Crystal record: PdAu3Cu4Sn4 (I4mm)

PdAu3Cu4Sn4 was modelled from PdNiSn (P4/nmm) by replacing Ni by Cu, then replacing 75% of the Pd by Au in an ordered pattern.

Structure relaxed by r2SCAN in the program VASP. Relaxed separately: PBEsol (GPAW).

Computing times, on virtual CPUs of a shared AMD EPYC server
Method | k-points | One run
r2SCAN (VASP) | 6×6×6 | not given
PBEsol (GPAW) | 6×6×6 | 2.9 min on 8 CPUs
OFR2 (VASP) | 6×6×6 | not given
PBEsol+DMFT (w2dynamics) | 6×6×6 | not given
One run is the wall time to compute the 12-atom cell from scratch, at fixed geometry with those k-points, plus any analysis of its bands, orbitals and charges, which differs between methods. DMFT's k-points and times are for primitive cells, which can have fewer atoms, and one run covers its bands and all the iterations of its loop.

In a related crystal, the density of states within 0.4 eV of E_F still moved on a denser k-mesh. Optical values are for the mean permittivity over polarisations, from direct transitions, broadened by 0.1 eV or more, and lack excitons, local fields and phonons. They have a k-mesh of their own (8×8×8), which can leave them a few per cent off. Free electrons have Gaussian fillings of 0.2 eV here, and an assumed damping of 0.1 eV. In tests on known metals, the reflectance of orange or red light was typically 5 points off, but up to 30 in coloured ones such as copper and gold. In tests on known crystals, the index and extinction at 193 nm were typically 0.1 off, and at times 0.6. The density of states is a broadened average over interpolated bands, and can be 20% or more from the value at the Fermi level itself.

data_PdAu3Cu4Sn4
_symmetry_space_group_name_H-M 'I4mm'
_symmetry_Int_Tables_number 107
_cell_length_a 5.72
_cell_length_b 5.72
_cell_length_c 13.04
_cell_angle_alpha 90
_cell_angle_beta 90
_cell_angle_gamma 90
loop_
_atom_site_label
_atom_site_fract_x
_atom_site_fract_y
_atom_site_fract_z
Cu1 0.2392 0.2392 0.249
Au1 0 0.5 0.3847
Au2 0 0 0.6219
Pd1 0 0 0.1083
Sn1 0 0.5 0.0986
Sn2 0 0 0.4065
Sn3 0 0 0.9006

Property | r2SCAN | PBEsol
Formation energy (eV/atom) | −0.101 | −0.162
Volume per atom (Å³) | 17.78 | 17.47
Reflectance at 589 nm (%) | 72.2 | 73.5
Refractive index at 589 nm | 1.92 | 1.89
Extinction coefficient at 193 nm | 1.81 | 1.84
Density of states within 0.4 eV of E_F (states/eV per atom) | 0.32 | 0.33

It has no band gap in r2SCAN. Dynamical mean-field theory (PBEsol+DMFT in w2dynamics; U = 5.1 eV and J = 0.7 eV on Pd d) describes the paramagnet at 600 K. Such results depend on U and J. The paramagnet is a Fermi liquid. It has a mass enhancement of 1.0 and no large unscreened d moment.